Relaxed structures: MnRhTe

In MnRhTe, every Rh atom was replaced by Al, Co or Ir. Each began in the structure of MnRhTe, and the atoms and the lattice relaxed within its symmetry.

MnRhTe (F-43m), spin-polarized, relaxed in LDA (VASP):
{"group": "F-43m", "cell": {"a": 6.01}, "sites": [["Mn", "4a", 0, 0, 0], ["Rh", "4c", 0.25, 0.25, 0.25], ["Te", "4b", 0, 0, 0.5]]}

MnRhTe (F-43m), spin-polarized, relaxed in TM (VASP):
{"group": "F-43m", "cell": {"a": 6.063}, "sites": [["Mn", "4a", 0, 0, 0], ["Rh", "4c", 0.25, 0.25, 0.25], ["Te", "4b", 0, 0, 0.5]]}

MnRhTe (F-43m), spin-polarized, relaxed in HSE06 (our DFT code):
{"group": "F-43m", "cell": {"a": 6.15}, "sites": [["Mn", "4a", 0, 0, 0], ["Rh", "4c", 0.25, 0.25, 0.25], ["Te", "4b", 0, 0, 0.5]]}

MnRhTe (F-43m), spin-polarized, relaxed in optB88-vdW (SIESTA):
{"group": "F-43m", "cell": {"a": 6.205}, "sites": [["Mn", "4a", 0, 0, 0], ["Rh", "4c", 0.25, 0.25, 0.25], ["Te", "4b", 0, 0, 0.5]]}

MnAlTe (F-43m), spin-polarized, not the ground state, unstable to distortion according to a learned potential, relaxed in r2SCAN (our DFT code):
{"group": "F-43m", "cell": {"a": 6.582}, "sites": [["Al", "4c", 0.25, 0.25, 0.25], ["Mn", "4a", 0, 0, 0], ["Te", "4b", 0, 0, 0.5]]}

MnAlTe (F-43m), spin-polarized, not the ground state, unstable to distortion according to a learned potential, relaxed in TM (VASP):
{"group": "F-43m", "cell": {"a": 6.372}, "sites": [["Al", "4c", 0.25, 0.25, 0.25], ["Mn", "4a", 0, 0, 0], ["Te", "4b", 0, 0, 0.5]]}

MnAlTe (F-43m), spin-polarized, not the ground state, unstable to distortion according to a learned potential, relaxed in HSE06 (our DFT code):
{"group": "F-43m", "cell": {"a": 6.706}, "sites": [["Al", "4c", 0.25, 0.25, 0.25], ["Mn", "4a", 0, 0, 0], ["Te", "4b", 0, 0, 0.5]]}

MnCoTe (F-43m), spin-polarized, relaxed in PBEsol (our DFT code):
{"group": "F-43m", "cell": {"a": 5.768}, "sites": [["Co", "4c", 0.25, 0.25, 0.25], ["Mn", "4a", 0, 0, 0], ["Te", "4b", 0, 0, 0.5]]}

MnCoTe (F-43m), spin-polarized, relaxed in TM (VASP):
{"group": "F-43m", "cell": {"a": 5.762}, "sites": [["Co", "4c", 0.25, 0.25, 0.25], ["Mn", "4a", 0, 0, 0], ["Te", "4b", 0, 0, 0.5]]}

MnCoTe (F-43m), spin-polarized, relaxed in HSE06 (our DFT code):
{"group": "F-43m", "cell": {"a": 5.899}, "sites": [["Co", "4c", 0.25, 0.25, 0.25], ["Mn", "4a", 0, 0, 0], ["Te", "4b", 0, 0, 0.5]]}

MnIrTe (F-43m), spin-polarized, relaxed in LDA (VASP):
{"group": "F-43m", "cell": {"a": 6.059}, "sites": [["Ir", "4c", 0.25, 0.25, 0.25], ["Mn", "4a", 0, 0, 0], ["Te", "4b", 0, 0, 0.5]]}

MnIrTe (F-43m), spin-polarized, relaxed in r2SCAN (our DFT code):
{"group": "F-43m", "cell": {"a": 6.158}, "sites": [["Ir", "4c", 0.25, 0.25, 0.25], ["Mn", "4a", 0, 0, 0], ["Te", "4b", 0, 0, 0.5]]}

MnIrTe (F-43m), spin-polarized, relaxed in TM (VASP):
{"group": "F-43m", "cell": {"a": 6.086}, "sites": [["Ir", "4c", 0.25, 0.25, 0.25], ["Mn", "4a", 0, 0, 0], ["Te", "4b", 0, 0, 0.5]]}

MnIrTe (F-43m), spin-polarized, relaxed in HSE06 (our DFT code):
{"group": "F-43m", "cell": {"a": 6.167}, "sites": [["Ir", "4c", 0.25, 0.25, 0.25], ["Mn", "4a", 0, 0, 0], ["Te", "4b", 0, 0, 0.5]]}

MnIrTe (F-43m), spin-polarized, relaxed in optB88-vdW (SIESTA):
{"group": "F-43m", "cell": {"a": 6.232}, "sites": [["Ir", "4c", 0.25, 0.25, 0.25], ["Mn", "4a", 0, 0, 0], ["Te", "4b", 0, 0, 0.5]]}

MnAlTe (F-43m), held on the lattice of MnRhTe, spin-polarized, relaxed in PBEsol (our DFT code):
{"group": "F-43m", "cell": {"a": 6.06}, "sites": [["Al", "4c", 0.25, 0.25, 0.25], ["Mn", "4a", 0, 0, 0], ["Te", "4b", 0, 0, 0.5]]}

MnAlTe (F-43m), held on the lattice of MnRhTe, spin-polarized, relaxed in r2SCAN (our DFT code):
{"group": "F-43m", "cell": {"a": 6.137}, "sites": [["Al", "4c", 0.25, 0.25, 0.25], ["Mn", "4a", 0, 0, 0], ["Te", "4b", 0, 0, 0.5]]}

MnAlTe (F-43m), held on the lattice of MnRhTe, spin-polarized, relaxed in TM (VASP):
{"group": "F-43m", "cell": {"a": 6.063}, "sites": [["Al", "4c", 0.25, 0.25, 0.25], ["Mn", "4a", 0, 0, 0], ["Te", "4b", 0, 0, 0.5]]}

MnAlTe (F-43m), held on the lattice of MnRhTe, spin-polarized, relaxed in HSE06 (our DFT code) (doubtful):
{"group": "F-43m", "cell": {"a": 6.15}, "sites": [["Al", "4c", 0.25, 0.25, 0.25], ["Mn", "4a", 0, 0, 0], ["Te", "4b", 0, 0, 0.5]]}
